Relaxed structures: Sr2Ca2SbBiO

Films of Sr2Ca2SbBiO with (100) faces were cut to different thicknesses. Each has the bulk's composition, and bare surfaces. The in-plane lattice was held at the bulk's, and all atoms relaxed.

Sr2Ca2SbBiO (I4mm), relaxed in r2SCAN+rVV10:
{"group": "I4mm", "cell": {"a": 4.791, "c": 16.986}, "sites": [["Bi", "2a", 0, 0, 0.2019], ["Ca", "4b", 0, 0.5, 0.3378], ["O", "2a", 0, 0, 0.8393], ["Sb", "2a", 0, 0, 0.47], ["Sr", "2a", 0, 0, 0.67], ["Sr", "2a", 0, 0, 0.9999]]}

The (100) surface of Sr2Ca2SbBiO (I4mm), 4.8 Å film, relaxed in r2SCAN:
14
Lattice="17.0865 0 0 0 4.8115 0 0 0 15.3814" pbc="T T F"
Ca 14.353 0 6.218
Bi 11.952 2.406 6.369
Sb 16.646 2.406 6.533
O 5.746 2.406 6.819
Sr 8.522 2.406 6.782
Ca 5.734 0 6.865
Sr 2.944 2.406 6.867
Sr 11.487 0 8.514
Ca 14.277 2.406 8.516
O 14.29 0 8.562
Sr 17.066 0 8.599
Sb 8.103 0 8.848
Bi 3.409 0 9.012
Ca 5.809 2.406 9.164

The (100) surface of Sr2Ca2SbBiO (I4mm), 4.8 Å film, relaxed in PBEsol:
14
Lattice="16.9066 0 0 0 4.7629 0 0 0 15.3814" pbc="T T F"
Ca 14.205 0 6.224
Bi 11.826 2.381 6.363
Sb 16.474 2.381 6.543
O 5.678 2.381 6.83
Sr 8.424 2.381 6.783
Ca 5.671 0 6.865
Sr 2.926 2.381 6.875
Sr 11.38 0 8.506
Ca 14.124 2.381 8.517
O 14.131 0 8.552
Sr 16.877 0 8.599
Sb 8.02 0 8.839
Bi 3.373 0 9.018
Ca 5.752 2.381 9.158

The (100) surface of Sr2Ca2SbBiO (I4mm), 4.8 Å film, relaxed in r2SCAN+rVV10:
14
Lattice="16.9865 0 0 0 4.7909 0 0 0 15.3814" pbc="T T F"
Ca 14.268 0 6.208
Bi 11.879 2.395 6.373
Sb 16.55 2.395 6.527
O 5.717 2.395 6.818
Sr 8.467 2.395 6.779
Ca 5.702 0 6.864
Sr 2.929 2.395 6.857
Sr 11.422 0 8.525
Ca 14.195 2.395 8.517
O 14.21 0 8.563
Sr 16.96 0 8.602
Sb 8.057 0 8.855
Bi 3.386 0 9.008
Ca 5.774 2.395 9.174

The (100) surface of Sr2Ca2SbBiO (I4mm), 7.1 Å film, relaxed in r2SCAN:
21
Lattice="17.0865 0 0 0 4.8115 0 0 0 17.7629" pbc="T T F"
Ca 14.31 0 6.415
Bi 11.968 2.406 6.445
Ca 5.848 0 6.503
Sb 16.466 2.406 6.519
Sr 2.496 2.406 6.606
O 6.174 2.406 6.598
Sr 8.677 2.406 6.669
Bi 3.477 0 8.881
Sb 8.061 0 8.881
Sr 11.604 0 8.881
O 14.251 0 8.881
Sr 16.873 0 8.881
Ca 5.833 2.406 8.881
Ca 14.259 2.406 8.881
Sr 8.677 2.406 11.094
Sr 2.496 2.406 11.157
O 6.174 2.406 11.165
Sb 16.466 2.406 11.244
Ca 5.848 0 11.26
Ca 14.31 0 11.348
Bi 11.968 2.406 11.318

The (100) surface of Sr2Ca2SbBiO (I4mm), 7.1 Å film, relaxed in PBEsol:
21
Lattice="16.9066 0 0 0 4.7629 0 0 0 17.7629" pbc="T T F"
Ca 5.777 0 6.496
Ca 14.165 0 6.459
Bi 11.847 2.381 6.489
Sb 16.302 2.381 6.546
Sr 2.504 2.381 6.627
O 6.087 2.381 6.607
Sr 8.56 2.381 6.679
Bi 3.434 0 8.881
Sb 7.964 0 8.881
Sr 11.465 0 8.881
O 14.113 0 8.881
Sr 16.725 0 8.881
Ca 5.759 2.381 8.881
Ca 14.121 2.381 8.881
Sr 2.504 2.381 11.136
Sr 8.56 2.381 11.084
O 6.087 2.381 11.156
Sb 16.302 2.381 11.217
Ca 5.777 0 11.267
Ca 14.165 0 11.304
Bi 11.847 2.381 11.274

The (100) surface of Sr2Ca2SbBiO (I4mm), 7.1 Å film, relaxed in r2SCAN+rVV10:
21
Lattice="16.9865 0 0 0 4.7909 0 0 0 17.7629" pbc="T T F"
Ca 14.233 0 6.424
Ca 5.799 0 6.496
Bi 11.898 2.395 6.465
Sb 16.386 2.395 6.531
Sr 2.52 2.395 6.601
O 6.099 2.395 6.599
Sr 8.612 2.395 6.662
Bi 3.45 0 8.881
Sb 8.009 0 8.881
Sr 11.528 0 8.881
O 14.174 0 8.881
Sr 16.8 0 8.881
Ca 5.787 2.395 8.881
Ca 14.185 2.395 8.881
Sr 8.612 2.395 11.101
Sr 2.52 2.395 11.162
O 6.099 2.395 11.164
Sb 16.386 2.395 11.232
Ca 5.799 0 11.267
Ca 14.233 0 11.339
Bi 11.898 2.395 11.298

The (100) surface of Sr2Ca2SbBiO (I4mm), 9.5 Å film, relaxed in r2SCAN:
28
Lattice="17.0865 0 0 0 4.8115 0 0 0 20.1443" pbc="T T F"
Ca 14.226 0 6.406
Ca 5.952 0 6.493
Sr 2.446 2.406 6.53
O 6.256 2.406 6.486
Bi 11.983 2.406 6.609
Sb 16.422 2.406 6.573
Sr 8.725 2.406 6.748
Bi 3.467 0 8.535
Sr 16.967 0 8.809
Ca 5.796 2.406 8.815
Sb 8.054 0 8.864
Sr 11.531 0 8.904
Ca 14.264 2.406 8.861
O 14.251 0 9.007
O 5.708 2.406 11.137
Sr 2.987 2.406 11.24
Ca 5.72 0 11.284
Ca 14.34 0 11.33
Sr 8.423 2.406 11.336
Sb 16.597 2.406 11.28
Bi 12.01 2.406 11.609
Sr 0.182 0 13.396
Bi 3.439 0 13.536
Sb 7.879 0 13.571
Sr 10.989 0 13.614
O 14.799 0 13.658
Ca 5.683 2.406 13.738
Ca 14.496 2.406 13.651

The (100) surface of Sr2Ca2SbBiO (I4mm), 9.5 Å film, relaxed in PBEsol:
28
Lattice="16.9066 0 0 0 4.7629 0 0 0 20.1443" pbc="T T F"
Ca 14.091 0 6.45
Ca 5.872 0 6.524
O 6.172 2.381 6.524
Sr 2.448 2.381 6.576
Bi 11.856 2.381 6.624
Sb 16.266 2.381 6.615
Sr 8.616 2.381 6.773
Bi 3.424 0 8.591
Sr 16.797 0 8.83
Ca 5.731 2.381 8.839
Sb 7.963 0 8.878
Sr 11.403 0 8.903
Ca 14.113 2.381 8.868
O 14.108 0 8.995
O 5.654 2.381 11.149
Sr 2.95 2.381 11.241
Ca 5.66 0 11.276
Ca 14.185 0 11.306
Sr 8.344 2.381 11.315
Sb 16.417 2.381 11.266
Bi 11.878 2.381 11.554
Sr 0.163 0 13.371
Bi 3.403 0 13.52
Sb 7.813 0 13.53
Sr 10.901 0 13.568
O 14.625 0 13.621
Ca 14.325 2.381 13.621
Ca 5.637 2.381 13.695

The (100) surface of Sr2Ca2SbBiO (I4mm), 9.5 Å film, relaxed in r2SCAN+rVV10:
28
Lattice="16.9865 0 0 0 4.7909 0 0 0 20.1443" pbc="T T F"
Ca 14.154 0 6.403
Ca 5.894 0 6.508
Sr 2.467 2.395 6.548
O 6.181 2.395 6.502
Bi 11.91 2.395 6.607
Sb 16.347 2.395 6.583
Sr 8.663 2.395 6.745
Bi 3.442 0 8.581
Sr 16.88 0 8.815
Ca 5.759 2.395 8.834
Sb 8.005 0 8.868
Sr 11.459 0 8.898
Ca 14.184 2.395 8.854
O 14.173 0 8.994
Sr 2.965 2.395 11.246
O 5.68 2.395 11.15
Ca 5.691 0 11.29
Ca 14.252 0 11.31
Sr 8.387 2.395 11.329
Sb 16.498 2.395 11.277
Bi 11.935 2.395 11.564
Sr 0.169 0 13.4
Bi 3.417 0 13.537
Sb 7.853 0 13.562
Sr 10.961 0 13.597
O 14.674 0 13.642
Ca 14.387 2.395 13.636
Ca 5.661 2.395 13.741

The (100) surface of Sr2Ca2SbBiO (I4mm), 11.9 Å film, relaxed in r2SCAN:
35
Lattice="17.0865 0 0 0 4.8115 0 0 0 22.5258" pbc="T T F"
Ca 14.326 0 6.305
Bi 11.968 2.406 6.343
Sb 16.479 2.406 6.487
Ca 5.894 0 6.552
Sr 2.481 2.406 6.551
O 6.213 2.406 6.612
Sr 8.703 2.406 6.769
Bi 3.446 0 8.712
Sr 11.608 0 8.789
O 14.275 0 8.832
Sr 16.926 0 8.82
Ca 14.276 2.406 8.776
Ca 5.773 2.406 8.887
Sb 8.034 0 8.955
Ca 5.724 0 11.263
Ca 14.302 0 11.263
Sr 2.845 2.406 11.263
O 5.581 2.406 11.263
Sr 8.74 2.406 11.263
Bi 12.022 2.406 11.263
Sb 16.561 2.406 11.263
Sb 8.034 0 13.571
Ca 5.773 2.406 13.639
Sr 11.608 0 13.737
O 14.275 0 13.694
Sr 16.926 0 13.706
Ca 14.276 2.406 13.75
Bi 3.446 0 13.814
Sr 8.703 2.406 15.756
O 6.213 2.406 15.914
Ca 5.894 0 15.974
Sr 2.481 2.406 15.975
Sb 16.479 2.406 16.039
Ca 14.326 0 16.221
Bi 11.968 2.406 16.183

The (100) surface of Sr2Ca2SbBiO (I4mm), 11.9 Å film, relaxed in PBEsol:
35
Lattice="16.9066 0 0 0 4.7629 0 0 0 22.5258" pbc="T T F"
Ca 14.199 0 6.377
Bi 11.847 2.381 6.36
Sb 16.322 2.381 6.548
Ca 5.814 0 6.561
Sr 2.495 2.381 6.587
O 6.129 2.381 6.639
Sr 8.586 2.381 6.791
Bi 3.405 0 8.757
Sr 11.462 0 8.816
O 14.121 0 8.846
Ca 14.127 2.381 8.809
Sr 16.773 0 8.86
Ca 5.711 2.381 8.901
Sb 7.949 0 8.967
Ca 5.668 0 11.263
Ca 14.144 0 11.263
Sr 2.823 2.381 11.263
O 5.567 2.381 11.263
Sr 8.592 2.381 11.263
Bi 11.871 2.381 11.263
Sb 16.378 2.381 11.263
Sb 7.949 0 13.559
Ca 5.711 2.381 13.624
Sr 11.462 0 13.71
O 14.121 0 13.68
Sr 16.773 0 13.666
Ca 14.127 2.381 13.716
Bi 3.405 0 13.769
Sr 8.586 2.381 15.734
Sr 2.495 2.381 15.938
O 6.129 2.381 15.886
Ca 5.814 0 15.965
Sb 16.322 2.381 15.978
Ca 14.199 0 16.149
Bi 11.847 2.381 16.166

The (100) surface of Sr2Ca2SbBiO (I4mm), 11.9 Å film, relaxed in r2SCAN+rVV10:
35
Lattice="16.9865 0 0 0 4.7909 0 0 0 22.5258" pbc="T T F"
Ca 14.259 0 6.322
Bi 11.896 2.395 6.351
Ca 5.836 0 6.549
Sb 16.401 2.395 6.512
Sr 2.509 2.395 6.556
O 6.137 2.395 6.619
Sr 8.634 2.395 6.756
Bi 3.423 0 8.746
Sr 11.524 0 8.805
O 14.189 0 8.838
Sr 16.847 0 8.836
Ca 14.195 2.395 8.788
Sb 7.99 0 8.948
Ca 5.738 2.395 8.895
Ca 5.7 0 11.263
Ca 14.216 0 11.263
Sr 2.823 2.395 11.263
O 5.595 2.395 11.263
Sr 8.655 2.395 11.263
Bi 11.939 2.395 11.263
Sb 16.46 2.395 11.263
Sb 7.99 0 13.578
Ca 5.738 2.395 13.631
Sr 11.524 0 13.721
O 14.189 0 13.688
Sr 16.847 0 13.689
Ca 14.195 2.395 13.737
Bi 3.423 0 13.78
Sr 8.634 2.395 15.769
O 6.137 2.395 15.907
Ca 5.836 0 15.976
Sr 2.509 2.395 15.97
Sb 16.401 2.395 16.014
Ca 14.259 0 16.203
Bi 11.896 2.395 16.175
